Ca2Pt3Sb (R-3m)

This crystal was built from Ca2Pd3Sb (R-3m) by replacing Pd by Pt.

Method
Structure relaxed by r2SCAN in our DFT code. Relaxed separately: PBEsol (our DFT code).

Computing times, on virtual CPUs of a shared AMD EPYC server
Method | k-points | One run
r2SCAN (our DFT code) | 8×8×8 | 40 s on 1 CPU
PBEsol (our DFT code) | 8×8×8 | 33 s on 1 CPU
TM (VASP) | 8×8×8 | not given
r2SCAN+D3(BJ) (our DFT code) | 8×8×8 | 32 s on 1 CPU
HSE06 (our DFT code) | 7×7×7 | 37 s on 6 CPUs
HISS+SOC (our DFT code) | 7×7×7 | 2.3 min on 16 CPUs
One run is the wall time to compute the 6-atom cell from scratch, at fixed geometry with those k-points, plus any analysis of its bands, orbitals and charges, which differs between methods.

The plasma energy is the unscreened one, from the bands' slopes on the Fermi surface, which was sampled on a fine grid of its own, and not on the k-mesh. It is not the plasmon's energy, which is shifted by transitions between bands. Among metals that have been measured, Drude fits to optical data mostly come within 10% of such values for simple and noble metals. They are up to about 40% lower for transition metals and their compounds, and lower still for strongly correlated ones. The mean over directions is a root mean square, and can be far from the value in any one direction: here the values in the basal plane and along c differ by a factor of up to 1.7. Spin-orbit coupling can matter with Pt: in tests on metals with 5d elements, it lowered the plasma energy by 5% typically and 17% at most. The resistivity is only the part that phonons cause in a perfect, ordered crystal, by the Boltzmann equation with harmonic phonons and no thermal expansion. In tests, half of 74 compounds measured 1.1 to 2 times r2SCAN's value, or 1.2 to 2.1 times PBEsol's, in part from their defects. A quarter measured more, carbides often several times as much, and a few about a third less than was computed. Spin-orbit coupling is left out, and can matter with Pt: in tests with Ta, W, Re, Ir and Pt, leaving it out put the resistivity 4 to 36% low. The mean over directions is the inverse of the mean conductivity, and is near a polycrystal's value.

Properties
Property | r2SCAN | PBEsol
Formation energy (eV/atom) | −0.972 | −0.890
Volume per atom (Å³) | 19.90 | 19.52
Resistivity from phonons at 300 K (mean over directions), in μΩ cm | 13.7 | 12.8
Drude plasma energy (mean over directions), in eV | 5.23 | 5.07

It has no band gap in r2SCAN. It has none in HSE06 or HISS+SOC either.

Stability
At 0 K, r2SCAN finds no imaginary vibration in a supercell of 48 atoms.

Structure
data_Ca2Pt3Sb
_symmetry_space_group_name_H-M 'R-3m'
_symmetry_Int_Tables_number 166
_cell_length_a 5.63
_cell_length_b 5.63
_cell_length_c 13.053
_cell_angle_alpha 90
_cell_angle_beta 90
_cell_angle_gamma 120
loop_
_atom_site_label
_atom_site_fract_x
_atom_site_fract_y
_atom_site_fract_z
Ca1 0 0 0.3768
Pt1 0 0.5 0.5
Sb1 0 0 0